Relaxed structures: NbMoS4

A uniaxial stress strained a sheet of NbMoS4 in its plane, at right angles to a shortest lattice vector. Positive strain is tensile. The atoms and the rest of the lattice relaxed, so that the only stress is the imposed one.

A sheet of NbMoS4, relaxed in PBEsol (Quantum ESPRESSO):
6
Lattice="5.6087 0 0 0 3.2334 0 0 0 16.1327" pbc="T T F"
S 3.767 0 6.508
S 0.904 1.617 6.535
Mo 5.595 0 8.065
Nb 2.824 1.617 8.065
S 3.767 0 9.621
S 0.904 1.617 9.594

A sheet of NbMoS4, relaxed in PW91 (VASP):
6
Lattice="5.7028 0 0 0 3.2895 0 0 0 16.1327" pbc="T T F"
S 3.836 0 6.498
S 0.913 1.645 6.53
Mo 5.686 0 8.065
Nb 2.875 1.645 8.065
S 3.836 0 9.631
S 0.913 1.645 9.599

A sheet of NbMoS4, +1% uniaxial strain in its plane, at right angles to a shortest lattice vector, relaxed in PBEsol (Quantum ESPRESSO):
6
Lattice="5.6649 0 0 0 3.2252 0 0 0 16.1327" pbc="T T F"
S 3.807 0 6.512
S 0.914 1.613 6.54
Mo 5.647 0 8.065
Nb 2.85 1.613 8.065
S 3.807 0 9.618
S 0.914 1.613 9.589

A sheet of NbMoS4, +1% uniaxial strain in its plane, at right angles to a shortest lattice vector, relaxed in PW91 (VASP):
6
Lattice="5.7601 0 0 0 3.2805 0 0 0 16.1327" pbc="T T F"
S 3.876 0 6.502
S 0.924 1.64 6.535
Mo 5.74 0 8.065
Nb 2.901 1.64 8.065
S 3.876 0 9.627
S 0.924 1.64 9.594

A sheet of NbMoS4, +2% uniaxial strain in its plane, at right angles to a shortest lattice vector, relaxed in PBEsol (Quantum ESPRESSO):
6
Lattice="5.721 0 0 0 3.2176 0 0 0 16.1327" pbc="T T F"
S 3.847 0 6.515
S 0.924 1.609 6.545
Mo 5.7 0 8.065
Nb 2.876 1.609 8.065
S 3.847 0 9.614
S 0.924 1.609 9.584

A sheet of NbMoS4, +2% uniaxial strain in its plane, at right angles to a shortest lattice vector, relaxed in PW91 (VASP):
6
Lattice="5.8171 0 0 0 3.2723 0 0 0 16.1327" pbc="T T F"
S 3.916 0 6.506
S 0.934 1.636 6.54
Mo 5.794 0 8.065
Nb 2.927 1.636 8.065
S 3.916 0 9.624
S 0.934 1.636 9.589

A sheet of NbMoS4, +3% uniaxial strain in its plane, at right angles to a shortest lattice vector, relaxed in PBEsol (Quantum ESPRESSO):
6
Lattice="5.777 0 0 0 3.2106 0 0 0 16.1327" pbc="T T F"
S 3.886 0 6.519
S 0.934 1.605 6.55
Mo 5.753 0 8.065
Nb 2.902 1.605 8.065
S 3.886 0 9.61
S 0.934 1.605 9.579

A sheet of NbMoS4, +3% uniaxial strain in its plane, at right angles to a shortest lattice vector, relaxed in PW91 (VASP):
6
Lattice="5.8742 0 0 0 3.2646 0 0 0 16.1327" pbc="T T F"
S 3.956 0 6.509
S 0.944 1.632 6.545
Mo 5.848 0 8.065
Nb 2.954 1.632 8.065
S 3.956 0 9.62
S 0.944 1.632 9.584

A sheet of NbMoS4, +3% uniaxial strain in its plane, at right angles to a shortest lattice vector, other dimensions held, relaxed in PBEsol (Quantum ESPRESSO):
6
Lattice="5.777 0 0 0 3.2336 0 0 0 16.1327" pbc="T T F"
S 3.886 0 6.523
S 0.933 1.617 6.554
Mo 5.754 0 8.065
Nb 2.904 1.617 8.065
S 3.886 0 9.606
S 0.933 1.617 9.575

A sheet of NbMoS4, +3% uniaxial strain in its plane, at right angles to a shortest lattice vector, other dimensions held, relaxed in PW91 (VASP):
6
Lattice="5.8742 0 0 0 3.2891 0 0 0 16.1327" pbc="T T F"
S 3.955 0 6.514
S 0.942 1.645 6.549
Mo 5.85 0 8.065
Nb 2.956 1.645 8.065
S 3.955 0 9.616
S 0.942 1.645 9.58
